Relaxed structures: HfZrSi2O8

One point defect at a time was put into HfZrSi2O8: Si vacancy (site 2 of 2); Zr vacancy. The perfect cell has 60 atoms. Its lattice was held, and the atoms relaxed.

A neutral Si vacancy (site 2 of 2) in HfZrSi2O8 (I-4), 60-atom cell, spin-polarized, relaxed in PBE:
{"group": "I-4", "cell": {"a": 10.65, "c": 10.596}, "sites": [["Hf", "2a", 0, 0, 0], ["Hf", "8g", 0.0974, 0.7027, 0.5017], ["O", "8g", 0.0132, 0.8675, 0.5783], ["O", "8g", 0.0179, 0.3509, 0.6611], ["O", "8g", 0.0355, 0.8097, 0.3276], ["O", "8g", 0.0401, 0.3131, 0.9205], ["O", "8g", 0.0643, 0.39, 0.4219], ["O", "8g", 0.0646, 0.8895, 0.8283], ["O", "8g", 0.0869, 0.8338, 0.0735], ["O", "8g", 0.0907, 0.3345, 0.1715], ["O", "8g", 0.2063, 0.269, 0.5801], ["O", "8g", 0.2099, 0.7651, 0.671], ["Si", "2b", 0, 0, 0.5], ["Si", "8g", 0.0948, 0.6975, 0.9976], ["Si", "8g", 0.0999, 0.1996, 0.2503], ["Zr", "2c", 0, 0.5, 0.25], ["Zr", "8g", 0.0997, 0.1989, 0.7515]]}

A neutral Zr vacancy in HfZrSi2O8 (I-4), 60-atom cell, spin-polarized, relaxed in PBE:
{"group": "I-4", "cell": {"a": 10.65, "c": 10.596}, "sites": [["Hf", "2a", 0, 0, 0], ["Hf", "8g", 0.0901, 0.6937, 0.4995], ["O", "8g", 0.0076, 0.8638, 0.5765], ["O", "8g", 0.0144, 0.3647, 0.6727], ["O", "8g", 0.0342, 0.8079, 0.3245], ["O", "8g", 0.0349, 0.3129, 0.9173], ["O", "8g", 0.0601, 0.889, 0.8259], ["O", "8g", 0.0731, 0.3813, 0.429], ["O", "8g", 0.0903, 0.8388, 0.0735], ["O", "8g", 0.1019, 0.3156, 0.1541], ["O", "8g", 0.2065, 0.7625, 0.6702], ["O", "8g", 0.2147, 0.2619, 0.5801], ["Si", "2b", 0, 0, 0.5], ["Si", "2d", 0, 0.5, 0.75], ["Si", "8g", 0.0976, 0.7043, 0.9969], ["Si", "8g", 0.1028, 0.1957, 0.2519], ["Zr", "8g", 0.1024, 0.1996, 0.7525]]}
